Relaxed structures: Mg15ReP8N24

A second Re atom was put on Mg sites at different distances from the first, in Re-doped Mg2PN3. All runs used one cell of 48 atoms, in which the atoms and the lattice relaxed.

Mg15ReP8N24 (P1), spin-polarized, relaxed in HSE06:
48
Lattice="-0.0127 5.6857 4.6854 0.0015 -5.6748 4.6724 9.7343 -0.0121 -0.0116" pbc="T T T"
N 4.799 -0.535 0.586
P 4.822 -0.892 2.22
P -0.005 1.914 2.23
Mg 1.592 -0.957 2.333
Mg 8.176 -0.947 2.286
Mg 3.261 1.899 2.331
N 6.234 -1.698 2.441
Mg 6.464 1.912 2.372
N 3.502 -1.726 2.583
N 1.359 1.101 2.552
N 8.364 1.106 2.556
N 9.732 -2.232 2.904
N 4.846 0.617 2.926
N 0.016 3.441 2.918
P 4.851 -4.698 4.552
Mg 6.481 -1.879 4.634
P 9.728 -1.932 4.567
P 4.833 0.882 4.585
P 0.038 3.749 4.573
Mg 1.579 -4.753 4.686
Mg 8.119 -4.733 4.668
Mg 3.266 -1.881 4.702
Mg 1.566 0.929 4.68
Mg 8.15 0.942 4.687
Mg 3.323 3.741 4.673
Re 6.342 3.775 4.819
N 3.48 -3.918 4.88
N 6.215 -3.903 4.888
N 1.357 -1.119 4.913
N 8.37 -1.126 4.91
N 6.225 1.646 4.91
N 3.474 1.669 4.93
N 1.412 4.532 4.901
N 8.447 4.606 4.878
N 9.727 -3.469 5.236
N 4.895 -0.649 5.264
N 0.004 2.223 5.264
P 4.861 -0.914 6.938
P 9.721 1.915 6.913
Mg 1.587 -0.934 7.035
Mg 3.248 1.902 7.038
Mg 6.466 1.89 7.004
Mg 8.145 -0.958 7.079
N 3.498 -1.72 7.237
N 8.355 1.117 7.238
N 6.232 -1.716 7.302
N 1.344 1.12 7.263
N 4.855 0.633 7.589

Mg15ReP8N24 (P1), spin-polarized, relaxed in PBEsol:
48
Lattice="-0.0122 5.7031 4.6922 0 -5.6908 4.6776 9.7526 -0.0104 -0.0125" pbc="T T T"
N 4.829 -0.546 0.573
P 4.836 -0.901 2.218
P 9.745 1.903 2.219
Mg 1.596 -0.965 2.34
Mg 8.193 -0.949 2.287
Mg 3.265 1.903 2.339
N 6.26 -1.704 2.442
Mg 6.475 1.927 2.38
N 3.509 -1.737 2.585
N 1.363 1.095 2.553
N 8.37 1.105 2.557
N 9.747 -2.235 2.9
N 4.859 0.623 2.923
N 0.016 3.45 2.916
P 4.862 -4.703 4.559
Mg 6.501 -1.876 4.629
P 9.747 -1.934 4.573
P 4.836 0.894 4.588
P 0.034 3.757 4.578
Mg 1.577 -4.768 4.696
Mg 8.122 -4.748 4.675
Mg 3.282 -1.884 4.713
Mg 1.56 0.927 4.686
Mg 8.156 0.955 4.694
Mg 3.337 3.75 4.684
Re 6.369 3.791 4.826
N 3.477 -3.931 4.89
N 6.229 -3.896 4.898
N 1.369 -1.125 4.918
N 8.386 -1.116 4.92
N 3.464 1.674 4.933
N 6.227 1.691 4.909
N 1.414 4.548 4.91
N 8.44 4.611 4.879
N 9.738 -3.483 5.233
N 4.921 -0.646 5.269
N 0 2.222 5.266
P 9.734 1.917 6.923
Mg 1.589 -0.94 7.046
P 4.874 -0.912 6.953
Mg 3.25 1.905 7.048
Mg 6.477 1.907 7.01
Mg 8.162 -0.959 7.089
N 3.503 -1.725 7.245
N 8.36 1.115 7.249
N 6.253 -1.717 7.335
N 1.347 1.116 7.274
N 4.868 0.647 7.594

Mg15ReP8N24 (P1), spin-polarized, relaxed in r2SCAN:
48
Lattice="-0.0148 5.6967 4.6903 0.003 -5.6853 4.6767 9.7465 -0.0152 -0.0122" pbc="T T T"
N 4.817 -0.527 0.587
P 4.828 -0.895 2.223
P -0.004 1.915 2.23
Mg 1.591 -0.96 2.337
Mg 8.18 -0.957 2.275
Mg 3.264 1.903 2.337
Mg 6.475 1.91 2.37
N 6.24 -1.704 2.456
N 3.503 -1.727 2.581
N 1.362 1.1 2.553
N 8.373 1.1 2.555
N 9.74 -2.236 2.902
N 4.853 0.622 2.927
N 0.016 3.446 2.917
P 4.861 -4.698 4.554
Mg 6.492 -1.879 4.642
P 9.74 -1.935 4.571
P 4.836 0.883 4.588
P 0.038 3.759 4.575
Mg 1.584 -4.761 4.694
Mg 8.135 -4.742 4.673
Mg 3.268 -1.881 4.707
Mg 1.566 0.932 4.687
Mg 8.165 0.936 4.694
Mg 3.336 3.747 4.683
Re 6.318 3.755 4.823
N 3.486 -3.921 4.883
N 6.231 -3.905 4.886
N 1.36 -1.118 4.916
N 8.38 -1.13 4.923
N 6.239 1.642 4.917
N 3.475 1.67 4.936
N 1.417 4.541 4.904
N 8.456 4.616 4.874
N 9.743 -3.48 5.235
N 4.901 -0.652 5.265
N 0.001 2.226 5.265
P 4.862 -0.919 6.944
P 9.731 1.914 6.919
Mg 1.587 -0.936 7.045
Mg 3.252 1.906 7.048
Mg 6.476 1.892 7.021
Mg 8.154 -0.965 7.1
N 3.496 -1.724 7.243
N 8.364 1.113 7.245
N 6.236 -1.726 7.306
N 1.346 1.122 7.27
N 4.862 0.635 7.593

Mg7ReP4N12 (P1), close pair, relaxed in HSE06:
48
Lattice="0.025 5.7398 4.6593 -0.0315 -5.6924 4.602 9.7608 0.0483 -0.0071" pbc="T T T"
N 4.887 -0.47 0.552
Mg 8.217 -0.866 2.195
P 4.804 -0.843 2.166
P 0.008 1.952 2.207
Mg 1.58 -0.932 2.299
Mg 3.257 1.933 2.33
Mg 6.507 1.959 2.387
N 3.485 -1.663 2.539
N 6.287 -1.568 2.451
N 1.367 1.12 2.508
N 8.405 1.196 2.538
N 9.744 -2.133 2.867
N 4.862 0.663 2.881
N 0.051 3.477 2.879
P 4.851 -4.666 4.444
P 9.745 -1.837 4.535
P 4.783 0.846 4.539
P 0.085 3.829 4.516
Mg 1.555 -4.767 4.636
Mg 8.148 -4.635 4.581
Mg 6.557 -1.807 4.555
Mg 1.539 0.949 4.64
N 6.235 -3.842 4.671
Mg 3.257 -1.863 4.652
Mg 8.204 1.047 4.705
Mg 3.464 3.747 4.675
N 3.476 -3.909 4.781
N 1.49 4.574 4.839
N 8.541 4.797 4.776
N 1.356 -1.096 4.861
N 8.4 -1.033 4.918
N 3.438 1.627 4.88
N 6.235 1.567 4.871
Re 6.328 3.618 5.074
N -0.021 -3.437 5.162
N 4.916 -0.682 5.198
N 0.036 2.307 5.212
P 4.876 -0.946 6.871
Re 6.368 2.067 6.863
P 9.764 2.073 6.85
Mg 1.59 -0.895 6.991
Mg 3.256 1.987 6.979
Mg 8.124 -0.878 7.104
N 8.364 1.278 7.145
N 3.494 -1.707 7.157
N 1.331 1.174 7.202
N 6.216 -1.725 7.344
N 4.884 0.657 7.463

Mg7ReP4N12 (P1), close pair, relaxed in PBEsol:
48
Lattice="-0.0068 5.7596 4.6679 -0.0074 -5.703 4.5994 9.7849 0.0005 -0.0149" pbc="T T T"
N 4.889 -0.503 0.546
Mg 8.228 -0.94 2.2
P 4.788 -0.844 2.181
P 0 1.941 2.208
Mg 1.566 -0.938 2.306
Mg 3.266 1.93 2.335
N 6.272 -1.589 2.445
Mg 6.533 1.939 2.385
N 1.374 1.118 2.513
N 8.418 1.126 2.533
N 3.461 -1.656 2.553
N 9.768 -2.2 2.851
N 4.878 0.674 2.88
N 0.026 3.479 2.871
P 4.889 -4.685 4.428
P 9.77 -1.901 4.525
Mg 6.567 -1.844 4.541
P 4.809 0.859 4.549
P 0.053 3.825 4.517
Mg 1.585 -4.775 4.629
Mg 8.179 -4.718 4.571
N 6.29 -3.878 4.675
Mg 3.266 -1.862 4.668
Mg 1.545 0.95 4.654
Mg 8.223 0.982 4.699
Mg 3.414 3.758 4.672
N 3.51 -3.92 4.778
N 1.454 4.594 4.844
N 8.503 4.718 4.775
N 1.359 -1.099 4.863
N 8.416 -1.093 4.908
N 3.45 1.64 4.884
N 6.277 1.595 4.866
Re 6.316 3.659 5.069
N -0.008 -3.465 5.152
N 4.952 -0.687 5.197
N 0.02 2.295 5.208
P 9.772 2.012 6.849
P 4.894 -0.958 6.879
Re 6.387 2.085 6.861
Mg 1.587 -0.895 6.992
Mg 3.29 2.005 6.991
N 3.493 -1.716 7.148
Mg 8.142 -0.928 7.085
N 8.369 1.197 7.136
N 1.341 1.177 7.2
N 6.233 -1.752 7.373
N 4.899 0.649 7.459

Mg7ReP4N12 (P1), close pair, relaxed in r2SCAN:
48
Lattice="0.0098 5.7485 4.6673 -0.0216 -5.7006 4.6094 9.7841 0.0268 -0.0125" pbc="T T T"
N 4.882 -0.481 0.555
Mg 8.231 -0.901 2.188
P 4.796 -0.843 2.176
P 0.005 1.946 2.209
Mg 1.577 -0.94 2.305
Mg 3.26 1.932 2.328
Mg 6.523 1.945 2.387
N 6.281 -1.567 2.459
N 1.37 1.116 2.509
N 8.422 1.167 2.538
N 3.48 -1.665 2.552
N 9.765 -2.164 2.862
N 4.863 0.669 2.883
N 0.046 3.478 2.879
P 4.87 -4.677 4.448
P 9.766 -1.866 4.535
P 4.792 0.848 4.545
P 0.083 3.831 4.52
Mg 1.567 -4.776 4.644
Mg 8.174 -4.666 4.582
Mg 6.566 -1.826 4.562
N 6.262 -3.865 4.698
Mg 3.261 -1.864 4.667
Mg 1.543 0.949 4.65
Mg 8.223 1.016 4.708
Mg 3.448 3.748 4.677
N 3.493 -3.915 4.783
N 1.491 4.577 4.845
N 8.566 4.783 4.776
N 1.356 -1.098 4.868
N 8.417 -1.064 4.92
N 3.445 1.629 4.893
N 6.257 1.57 4.862
Re 6.315 3.628 5.077
N -0.015 -3.45 5.167
N 4.932 -0.686 5.201
N 0.031 2.302 5.216
P 4.887 -0.955 6.88
P 0 2.017 6.867
Re 6.389 2.072 6.861
Mg 1.593 -0.899 7.001
Mg 3.27 1.986 7
Mg 8.148 -0.907 7.111
N 8.385 1.236 7.148
N 3.499 -1.717 7.16
N 1.336 1.172 7.212
N 6.229 -1.739 7.354
N 4.892 0.649 7.476

Mg7ReP4N12 (P1), middle pair, relaxed in HSE06:
48
Lattice="0.0908 5.6838 4.6339 -0.0983 -5.6839 4.6339 9.8254 0.1614 -0.0076" pbc="T T T"
N 4.92 -0.567 0.543
P 4.935 -0.881 2.165
P 9.836 2.133 2.214
Mg 1.653 -0.975 2.293
N 6.391 -1.604 2.411
Mg 8.274 -0.658 2.436
Mg 3.261 1.879 2.366
Mg 6.471 2.018 2.363
N 3.619 -1.767 2.513
N 1.33 1.076 2.49
N 8.429 1.429 2.648
N 0.028 -2.198 2.871
N 4.893 0.621 2.887
P 4.778 -4.72 4.527
P -0.017 -1.921 4.53
P 4.727 0.879 4.538
P 0.18 3.854 4.5
Mg 8.109 -4.501 4.564
Mg 6.567 -1.744 4.602
Mg 1.474 0.848 4.579
Mg 1.501 -4.744 4.7
Mg 3.318 -1.93 4.663
Mg 3.497 3.711 4.658
N 6.143 -3.846 4.79
N 8.451 -0.948 4.798
N 3.32 1.602 4.8
Re 8.02 1.764 4.787
Re 6.922 3.69 4.767
N 1.591 4.559 4.819
N 3.412 -3.959 4.895
N 1.385 -1.185 4.875
N 8.721 4.931 4.883
N 5.879 1.825 5.042
N 9.712 -3.302 5.185
N 4.896 -0.645 5.213
N 0.151 2.301 5.175
P 0.071 1.98 6.826
P 4.919 -0.902 6.885
Mg 8.237 -0.741 6.88
Mg 3.249 1.868 6.92
Mg 1.668 -0.949 6.995
N 8.429 1.392 6.972
Mg 6.369 1.991 7.042
N 3.598 -1.776 7.198
N 6.367 -1.583 7.229
N 1.342 1.093 7.223
N 0.03 -2.166 7.491
N 4.824 0.635 7.525

Mg7ReP4N12 (P1), middle pair, relaxed in PBEsol:
48
Lattice="0.0933 5.699 4.6398 -0.1002 -5.696 4.6361 9.8442 0.1652 -0.0068" pbc="T T T"
N 4.939 -0.576 0.532
P 4.951 -0.886 2.164
P 9.851 2.14 2.219
Mg 1.663 -0.984 2.3
N 6.42 -1.605 2.406
Mg 8.293 -0.647 2.44
Mg 3.262 1.879 2.371
Mg 6.475 2.032 2.385
N 3.631 -1.782 2.516
N 1.332 1.07 2.491
N 8.436 1.44 2.666
N 0.027 -2.198 2.866
N 4.9 0.626 2.882
P 4.784 -4.724 4.532
P -0.013 -1.919 4.533
P 4.737 0.891 4.542
P 0.18 3.865 4.503
Mg 8.11 -4.508 4.567
Mg 6.593 -1.738 4.6
Mg 1.467 0.843 4.587
Mg 1.494 -4.758 4.707
Mg 3.341 -1.934 4.673
Mg 3.515 3.715 4.665
N 6.148 -3.836 4.801
N 8.474 -0.922 4.8
N 3.316 1.606 4.807
Re 8.034 1.761 4.791
Re 6.935 3.725 4.769
N 1.602 4.566 4.828
N 3.403 -3.97 4.899
N 1.404 -1.193 4.877
N 8.725 4.942 4.896
N 5.89 1.859 5.034
N 9.718 -3.31 5.182
N 4.925 -0.642 5.216
N 0.137 2.298 5.172
P 0.067 1.982 6.835
P 4.937 -0.9 6.895
Mg 8.257 -0.729 6.888
Mg 3.249 1.871 6.931
Mg 1.679 -0.955 7.002
N 8.432 1.4 6.976
Mg 6.377 2.006 7.04
N 3.609 -1.785 7.202
N 1.343 1.086 7.231
N 6.396 -1.574 7.256
N 0.031 -2.165 7.488
N 4.835 0.648 7.526

Mg7ReP4N12 (P1), middle pair, relaxed in r2SCAN:
48
Lattice="0.0861 5.687 4.6389 -0.0994 -5.6901 4.6429 9.8488 0.158 -0.0137" pbc="T T T"
N 4.929 -0.569 0.544
P 4.945 -0.882 2.17
P 9.866 2.128 2.203
Mg 1.657 -0.979 2.3
N 6.403 -1.606 2.423
Mg 8.289 -0.668 2.433
Mg 3.269 1.878 2.369
Mg 6.489 2.012 2.36
N 3.624 -1.77 2.517
N 1.338 1.073 2.49
N 8.454 1.421 2.629
N 0.025 -2.198 2.869
N 4.901 0.628 2.89
P 4.787 -4.726 4.534
P -0.017 -1.92 4.534
P 4.73 0.882 4.546
P 0.182 3.857 4.502
Mg 8.129 -4.508 4.577
Mg 6.579 -1.742 4.618
Mg 1.475 0.85 4.585
Mg 1.507 -4.75 4.707
Mg 3.322 -1.932 4.668
Mg 3.5 3.715 4.666
N 6.157 -3.852 4.795
N 8.472 -0.953 4.802
N 3.321 1.606 4.807
Re 8.027 1.746 4.778
Re 6.93 3.687 4.757
N 1.594 4.56 4.827
N 3.418 -3.962 4.901
N 1.39 -1.184 4.877
N 8.739 4.928 4.875
N 5.882 1.823 5.07
N 9.741 -3.312 5.179
N 4.897 -0.649 5.215
N 0.142 2.295 5.176
P 0.064 1.975 6.834
P 4.921 -0.907 6.89
Mg 8.256 -0.747 6.893
Mg 3.252 1.866 6.931
Mg 1.669 -0.954 7.002
N 8.443 1.384 6.985
Mg 6.383 1.988 7.064
N 3.599 -1.782 7.21
N 6.378 -1.588 7.221
N 1.341 1.09 7.23
N 0.032 -2.171 7.498
N 4.828 0.632 7.534

Mg7ReP4N12 (P1), far pair, spin-polarized, relaxed in HSE06:
48
Lattice="-0.0179 5.7133 4.6602 0.0151 -5.711 4.6576 9.752 -0.0282 -0.0028" pbc="T T T"
N 4.81 -0.545 0.595
P 4.856 -0.872 2.224
P -0.006 1.925 2.22
Mg 1.589 -0.973 2.335
Mg 8.211 -0.95 2.289
Mg 3.239 1.879 2.295
N 6.267 -1.669 2.443
Mg 6.483 1.894 2.387
N 1.352 1.102 2.545
N 3.513 -1.677 2.588
N 8.38 1.099 2.553
N 9.743 -2.26 2.9
N 4.828 0.637 2.924
N 0.015 3.459 2.89
P 4.907 -4.761 4.523
P 0.034 3.774 4.537
Mg 1.561 -4.788 4.637
P 9.754 -1.959 4.561
Mg 6.512 -1.909 4.63
P 4.851 0.874 4.591
Mg 8.139 -4.767 4.652
Mg 3.26 -1.898 4.685
Mg 1.564 0.94 4.724
Mg 8.162 0.93 4.691
Mg 3.311 3.733 4.68
N 3.492 -3.976 4.762
Re 6.365 3.801 4.795
N 8.461 4.627 4.843
N 6.235 -3.937 4.886
N 1.367 -1.13 4.892
N 8.398 -1.145 4.9
N 6.236 1.652 4.885
N 1.41 4.559 4.862
N 3.481 1.665 4.953
N 9.753 -3.504 5.219
N 4.914 -0.674 5.237
N 9.737 2.225 5.227
P 4.897 -1.003 6.899
P 9.701 1.919 6.88
Mg 1.624 -0.953 7.013
Mg 6.429 1.923 6.969
Mg 8.178 -0.967 7.057
Re 3.376 1.911 7.129
N 3.529 -1.804 7.192
N 1.276 1.079 7.206
N 8.327 1.13 7.197
N 6.276 -1.786 7.257
N 4.934 0.526 7.568

Mg7ReP4N12 (P1), far pair, spin-polarized, relaxed in PBEsol:
48
Lattice="-0.015 5.7261 4.6682 0.012 -5.721 4.6622 9.759 -0.0232 -0.003" pbc="T T T"
N 4.824 -0.553 0.583
P 4.87 -0.88 2.223
P 9.75 1.9 2.219
Mg 1.6 -0.99 2.341
Mg 8.226 -0.941 2.291
Mg 3.232 1.876 2.289
N 6.297 -1.664 2.442
Mg 6.477 1.906 2.396
N 3.527 -1.712 2.592
N 1.35 1.088 2.552
N 8.373 1.106 2.556
N 9.749 -2.254 2.898
N 4.82 0.641 2.927
N 0.022 3.468 2.887
P 4.904 -4.752 4.522
P 0.036 3.781 4.541
Mg 1.555 -4.798 4.642
P 0.005 -1.93 4.572
Mg 6.526 -1.9 4.619
P 4.847 0.885 4.603
Mg 8.128 -4.773 4.659
Mg 3.273 -1.903 4.697
Mg 1.557 0.935 4.728
Mg 8.158 0.95 4.698
Mg 3.323 3.732 4.694
N 3.472 -3.983 4.772
Re 6.385 3.825 4.802
N 8.445 4.632 4.845
N 6.236 -3.922 4.896
N 1.38 -1.132 4.9
N 8.406 -1.127 4.911
N 6.231 1.701 4.882
N 1.415 4.574 4.87
N 3.464 1.663 4.984
N 9.753 -3.511 5.217
N 4.936 -0.673 5.245
N 9.745 2.229 5.229
P 4.903 -1.004 6.916
P 9.709 1.929 6.89
Mg 1.634 -0.952 7.025
Mg 6.425 1.947 6.976
Mg 8.189 -0.96 7.065
Re 3.371 1.919 7.141
N 3.531 -1.817 7.2
N 1.298 1.088 7.213
N 8.328 1.133 7.208
N 6.292 -1.781 7.296
N 4.926 0.544 7.568

Mg7ReP4N12 (P1), far pair, spin-polarized, relaxed in r2SCAN (second run):
48
Lattice="-0.0233 5.7306 4.6701 0.0165 -5.7241 4.6625 9.7572 -0.0341 -0.0069" pbc="T T T"
N 4.815 -0.535 0.597
P 4.858 -0.87 2.227
P -0.006 1.927 2.223
Mg 1.58 -0.968 2.339
Mg 8.21 -0.964 2.273
Mg 3.236 1.88 2.3
Mg 6.489 1.886 2.378
N 6.268 -1.669 2.453
N 8.383 1.089 2.55
N 3.502 -1.671 2.593
N 1.353 1.104 2.56
N 9.746 -2.27 2.896
N 4.829 0.643 2.928
N 0.009 3.467 2.892
P 4.908 -4.759 4.519
P 0.029 3.788 4.542
Mg 1.57 -4.795 4.629
P 9.758 -1.967 4.564
Mg 6.515 -1.915 4.632
P 4.858 0.876 4.598
Mg 8.152 -4.784 4.652
Mg 3.256 -1.897 4.703
Mg 1.566 0.947 4.747
Mg 8.173 0.919 4.696
Mg 3.317 3.745 4.684
N 3.494 -3.979 4.784
Re 6.318 3.787 4.801
N 8.454 4.635 4.839
N 6.25 -3.947 4.876
N 8.4 -1.154 4.912
N 1.365 -1.126 4.899
N 6.253 1.652 4.891
N 1.409 4.576 4.867
N 3.487 1.669 4.967
N 0.008 -3.487 5.225
N 4.92 -0.678 5.241
N 9.738 2.228 5.229
P 4.892 -1.02 6.907
P 9.702 1.919 6.887
Mg 1.614 -0.953 7.026
Mg 6.422 1.93 6.99
Mg 8.175 -0.976 7.076
Re 3.421 1.95 7.143
N 3.515 -1.812 7.19
N 1.279 1.086 7.212
N 8.325 1.127 7.204
N 6.272 -1.808 7.263
N 4.925 0.51 7.578
